Relaxed structures: HfZrN2O

One point defect at a time was put into HfZrN2O: N vacancy; H interstitial. The perfect cell has 25 atoms. Its lattice was held, and the atoms relaxed.

HfZrN2O (I4mm), relaxed in GAM (VASP):
{"group": "I4mm", "cell": {"a": 4.015, "c": 10.962}, "sites": [["Hf", "2a", 0, 0, 0.0049], ["N", "4b", 0, 0.5, 0.0746], ["O", "2a", 0, 0, 0.8279], ["Zr", "2a", 0, 0, 0.6485]]}

HfZrN2O (I4mm), relaxed in r2SCAN+rVV10 (our DFT code):
{"group": "I4mm", "cell": {"a": 3.992, "c": 10.947}, "sites": [["Hf", "2a", 0, 0, 0.0049], ["N", "4b", 0, 0.5, 0.0747], ["O", "2a", 0, 0, 0.8276], ["Zr", "2a", 0, 0, 0.6486]]}

A neutral N vacancy in HfZrN2O (I4mm), 25-atom cell, relaxed in r2SCAN (our DFT code):
24
Lattice="-5.4697 -2.8296 5.6668 3.0141 -5.6592 5.3783 -2.6417 5.6592 5.5706" pbc="T T T"
O 0.118 -2.841 3.566
O -2.719 -0.032 3.609
Hf 2.99 -5.659 5.398
Hf 0.185 -2.842 5.506
Hf -2.61 -0.046 5.547
N 1.617 -4.264 6.249
N -1.203 -1.405 6.238
N -1.227 -4.244 6.294
N -1.296 1.419 6.313
N -4.045 -1.348 6.365
Zr 0.205 -5.675 7.027
Zr 0.215 0 7.047
Zr -2.605 -2.813 7.122
Zr -2.583 2.873 7.176
Zr -5.469 -0.043 7.274
O 0.282 0 9.019
O -2.562 -2.797 9.084
O -5.395 0.011 9.234
Hf -2.539 -2.784 11.026
Hf -5.33 0.012 11.175
N -1.051 -1.481 11.744
N -3.896 -1.424 11.81
N -3.798 -4.249 11.879
N -6.709 1.434 12.013

A neutral N vacancy in HfZrN2O (I4mm), 25-atom cell, relaxed in PBEsol (our DFT code):
24
Lattice="-5.4433 -2.8161 5.6488 3.0001 -5.6321 5.3616 -2.6288 5.6321 5.553" pbc="T T T"
O 0.119 -2.828 3.554
O -2.709 -0.031 3.593
Hf 2.976 -5.632 5.383
Hf 0.185 -2.829 5.493
Hf -2.599 -0.042 5.529
N 1.611 -4.243 6.236
N -1.198 -1.396 6.214
N -1.22 -4.224 6.275
N -4.027 -1.34 6.346
N -1.29 1.413 6.298
Zr 0.203 -5.651 7.001
Zr 0.214 0 7.022
Zr -2.591 -2.797 7.096
Zr -2.568 2.861 7.154
Zr -5.445 -0.045 7.252
O 0.281 0 8.987
O -2.546 -2.785 9.051
O -5.37 0.012 9.204
Hf -2.524 -2.774 10.99
Hf -5.305 0.013 11.143
N -1.045 -1.476 11.708
N -3.778 -4.229 11.846
N -3.876 -1.42 11.769
N -6.676 1.427 11.982

A neutral N vacancy in HfZrN2O (I4mm), 25-atom cell, relaxed in GAM (VASP):
24
Lattice="-5.4885 -2.8391 5.6708 3.0237 -5.6781 5.3813 -2.6511 5.6781 5.5743" pbc="T T T"
O 0.122 -2.849 3.572
O -2.728 -0.033 3.614
Hf 2.999 -5.678 5.401
Hf 0.183 -2.85 5.508
Hf -2.616 -0.051 5.55
N -1.207 -1.408 6.236
N -1.231 -4.259 6.296
N 1.625 -4.277 6.255
N -1.305 1.424 6.316
N -4.059 -1.35 6.367
Zr 0.207 -5.691 7.032
Zr -2.616 -2.826 7.128
Zr 0.215 0 7.052
Zr -2.59 2.882 7.18
Zr -5.49 -0.043 7.279
O 0.282 0 9.028
O -2.572 -2.806 9.092
O -5.417 0.01 9.244
Hf -2.551 -2.788 11.032
Hf -5.347 0.011 11.181
N -1.057 -1.489 11.749
N -3.911 -1.431 11.813
N -3.808 -4.263 11.886
N -6.734 1.438 12.023

A neutral N vacancy in HfZrN2O (I4mm), 25-atom cell, relaxed in r2SCAN+rVV10 (our DFT code):
24
Lattice="-5.4568 -2.8231 5.6624 3.0075 -5.6461 5.3745 -2.6354 5.6461 5.5664" pbc="T T T"
O 0.119 -2.836 3.564
O -2.712 -0.034 3.605
Hf 2.983 -5.646 5.393
Hf 0.186 -2.836 5.502
Hf -2.605 -0.044 5.541
N 1.615 -4.254 6.246
N -1.2 -1.401 6.232
N -1.223 -4.235 6.289
N -1.292 1.416 6.309
N -4.035 -1.345 6.359
Zr 0.205 -5.663 7.022
Zr 0.215 0 7.043
Zr -2.598 -2.806 7.117
Zr -2.579 2.864 7.173
Zr -5.454 -0.041 7.271
O 0.282 0 9.012
O -2.556 -2.789 9.077
O -5.384 0.013 9.228
Hf -2.531 -2.779 11.015
Hf -5.318 0.013 11.166
N -1.048 -1.478 11.734
N -3.886 -1.422 11.8
N -3.789 -4.239 11.87
N -6.693 1.431 12.006

A neutral H interstitial in HfZrN2O (I4mm), 25-atom cell, relaxed in r2SCAN (our DFT code):
26
Lattice="-5.4697 -2.8296 5.6668 3.0141 -5.6592 5.3783 -2.6417 5.6592 5.5706" pbc="T T T"
Hf -0.024 -0.009 0.058
O 0.12 -2.859 3.567
O -2.739 -0.021 3.701
H -1.27 1.415 5.017
Hf 0.164 -2.82 5.532
Hf -2.771 -0.105 5.642
N -1.235 1.415 6.053
N 1.602 -4.244 6.214
N -1.186 -4.199 6.379
N -1.253 -1.399 6.365
N -4.089 -1.461 6.478
N -4.051 1.384 6.464
Zr 0.243 -5.653 7.105
Zr 0.231 -0.015 7.069
Zr -2.61 -2.83 7.245
Zr -2.628 2.844 7.166
Zr -5.466 -0.006 7.299
O 0.259 0.03 9.043
O -2.543 -2.83 9.214
O -5.364 0.021 9.272
Hf -2.477 -2.83 11.156
Hf -5.199 0.105 11.205
N -3.866 -1.384 11.939
N -1.017 -1.428 11.856
N -3.886 -4.232 11.953
N -6.666 1.399 12.03

A neutral H interstitial in HfZrN2O (I4mm), 25-atom cell, relaxed in PBEsol (our DFT code):
26
Lattice="-5.4433 -2.8161 5.6488 3.0001 -5.6321 5.3616 -2.6288 5.6321 5.553" pbc="T T T"
Hf -0.023 -0.012 0.058
O 0.118 -2.846 3.552
O -2.714 -0.007 3.689
H -1.264 1.408 4.977
Hf 0.163 -2.805 5.515
Hf -2.757 -0.102 5.626
N -1.229 1.408 6.029
N 1.594 -4.224 6.19
N -1.247 -1.393 6.347
N -1.178 -4.177 6.366
N -4.033 1.377 6.45
N -4.071 -1.455 6.465
Zr 0.227 -0.012 7.045
Zr 0.245 -5.623 7.082
Zr -2.612 2.828 7.141
Zr -2.597 -2.816 7.223
Zr -5.441 -0.009 7.275
O 0.26 0.03 9.011
O -2.53 -2.816 9.186
O -5.349 0.007 9.242
Hf -2.464 -2.816 11.126
Hf -5.174 0.102 11.172
N -1.011 -1.42 11.821
N -3.867 -4.212 11.918
N -3.846 -1.377 11.907
N -6.633 1.393 11.994

A neutral H interstitial in HfZrN2O (I4mm), 25-atom cell, relaxed in GAM (VASP):
26
Lattice="-5.4885 -2.8391 5.6708 3.0237 -5.6781 5.3813 -2.6511 5.6781 5.5743" pbc="T T T"
Hf -0.025 -0.005 0.06
O 0.12 -2.862 3.576
O -2.769 -0.04 3.705
H -1.274 1.42 5.028
Hf 0.165 -2.834 5.537
Hf -2.784 -0.109 5.643
N -1.24 1.42 6.054
N 1.607 -4.259 6.223
N -1.193 -4.214 6.374
N -1.257 -1.404 6.371
N -4.101 -1.465 6.473
N -4.066 1.388 6.463
Zr 0.239 -5.677 7.11
Zr 0.237 -0.023 7.075
Zr -2.619 -2.839 7.248
Zr -2.643 2.862 7.173
Zr -5.481 -0.001 7.304
O 0.259 0.023 9.055
O -2.552 -2.839 9.222
O -5.362 0.04 9.277
Hf -2.486 -2.839 11.16
Hf -5.215 0.109 11.21
N -3.881 -1.388 11.941
N -1.021 -1.435 11.865
N -3.9 -4.244 11.963
N -6.689 1.404 12.04

A neutral H interstitial in HfZrN2O (I4mm), 25-atom cell, relaxed in r2SCAN+rVV10 (our DFT code):
26
Lattice="-5.4568 -2.8231 5.6624 3.0075 -5.6461 5.3745 -2.6354 5.6461 5.5664" pbc="T T T"
Hf -0.023 -0.011 0.055
O 0.121 -2.853 3.564
O -2.731 -0.019 3.699
H -1.267 1.412 4.998
Hf 0.163 -2.812 5.525
Hf -2.767 -0.106 5.636
N -1.232 1.412 6.037
N 1.598 -4.235 6.205
N -1.182 -4.187 6.379
N -1.251 -1.396 6.361
N -4.081 -1.459 6.478
N -4.043 1.379 6.462
Zr 0.245 -5.638 7.103
Zr 0.226 -0.01 7.066
Zr -2.603 -2.823 7.246
Zr -2.617 2.833 7.162
Zr -5.455 -0.008 7.297
O 0.258 0.03 9.036
O -2.536 -2.823 9.211
O -5.352 0.019 9.265
Hf -2.47 -2.823 11.149
Hf -5.185 0.106 11.195
N -1.012 -1.426 11.848
N -3.878 -4.221 11.945
N -3.855 -1.379 11.933
N -6.648 1.396 12.021
